Relaxed structures: Co5Ni2Ge4

In Co5Ni2Ge4, one Co atom in 15 (next to 7 Co, 6 Ge and 1 Ni) was replaced by Ga or Pt. All runs used one cell of 33 atoms, in which the atoms and the lattice relaxed.

Ga substituting for Co (next to 7 Co, 6 Ge and 1 Ni) in Co5Ni2Ge4 (P3m1), 1 in 15, spin-polarized, relaxed in r2SCAN:
{"group": "P31m", "cell": {"a": 6.9, "c": 9.866}, "sites": [["Co", "1a", 0, 0, 0.1113], ["Co", "1a", 0, 0, 0.8822], ["Co", "2b", "1/3", "2/3", 0.116], ["Co", "2b", "1/3", "2/3", 0.6282], ["Co", "2b", "1/3", "2/3", 0.8808], ["Co", "3c", 0, 0.2978, 0.7581], ["Co", "3c", 0, 0.6938, 0.499], ["Ga", "1a", 0, 0, 0.6194], ["Ge", "3c", 0, 0.3422, 0.0005], ["Ge", "3c", 0, 0.3642, 0.5014], ["Ge", "3c", 0, 0.6307, 0.7565], ["Ge", "3c", 0, 0.6588, 0.2491], ["Ni", "1a", 0, 0, 0.3639], ["Ni", "2b", "1/3", "2/3", 0.3722], ["Ni", "3c", 0, 0.3248, 0.2451]]}

Ga substituting for Co (next to 7 Co, 6 Ge and 1 Ni) in Co5Ni2Ge4 (P3m1), 1 in 15, spin-polarized, relaxed in PBEsol:
{"group": "P31m", "cell": {"a": 6.819, "c": 9.812}, "sites": [["Co", "1a", 0, 0, 0.1161], ["Co", "1a", 0, 0, 0.8829], ["Co", "2b", "1/3", "2/3", 0.117], ["Co", "2b", "1/3", "2/3", 0.6277], ["Co", "2b", "1/3", "2/3", 0.879], ["Co", "3c", 0, 0.3127, 0.7551], ["Co", "3c", 0, 0.6931, 0.4995], ["Ga", "1a", 0, 0, 0.626], ["Ge", "3c", 0, 0.3337, 0.9994], ["Ge", "3c", 0, 0.3631, 0.5023], ["Ge", "3c", 0, 0.6439, 0.7612], ["Ge", "3c", 0, 0.6661, 0.2413], ["Ni", "1a", 0, 0, 0.3656], ["Ni", "2b", "1/3", "2/3", 0.3732], ["Ni", "3c", 0, 0.3324, 0.2463]]}

Pt substituting for Co (next to 7 Co, 6 Ge and 1 Ni) in Co5Ni2Ge4 (P3m1), 1 in 15, spin-polarized, relaxed in r2SCAN:
{"group": "P31m", "cell": {"a": 6.875, "c": 9.919}, "sites": [["Co", "1a", 0, 0, 0.1158], ["Co", "1a", 0, 0, 0.8857], ["Co", "2b", "1/3", "2/3", 0.121], ["Co", "2b", "1/3", "2/3", 0.6295], ["Co", "2b", "1/3", "2/3", 0.8839], ["Co", "3c", 0, 0.315, 0.773], ["Co", "3c", 0, 0.6775, 0.4729], ["Ge", "3c", 0, 0.3425, 0.0088], ["Ge", "3c", 0, 0.349, 0.5132], ["Ge", "3c", 0, 0.6452, 0.7477], ["Ge", "3c", 0, 0.6664, 0.2288], ["Ni", "1a", 0, 0, 0.3607], ["Ni", "2b", "1/3", "2/3", 0.3728], ["Ni", "3c", 0, 0.3338, 0.2563], ["Pt", "1a", 0, 0, 0.621]]}

Pt substituting for Co (next to 7 Co, 6 Ge and 1 Ni) in Co5Ni2Ge4 (P3m1), 1 in 15, spin-polarized, relaxed in PBEsol:
{"group": "P31m", "cell": {"a": 6.823, "c": 9.858}, "sites": [["Co", "1a", 0, 0, 0.1177], ["Co", "1a", 0, 0, 0.8865], ["Co", "2b", "1/3", "2/3", 0.1176], ["Co", "2b", "1/3", "2/3", 0.6274], ["Co", "2b", "1/3", "2/3", 0.8818], ["Co", "3c", 0, 0.3275, 0.7631], ["Co", "3c", 0, 0.6751, 0.4883], ["Ge", "3c", 0, 0.3342, 0.0022], ["Ge", "3c", 0, 0.347, 0.5077], ["Ge", "3c", 0, 0.6564, 0.7553], ["Ge", "3c", 0, 0.6669, 0.2387], ["Ni", "1a", 0, 0, 0.3644], ["Ni", "2b", "1/3", "2/3", 0.371], ["Ni", "3c", 0, 0.334, 0.248], ["Pt", "1a", 0, 0, 0.6259]]}
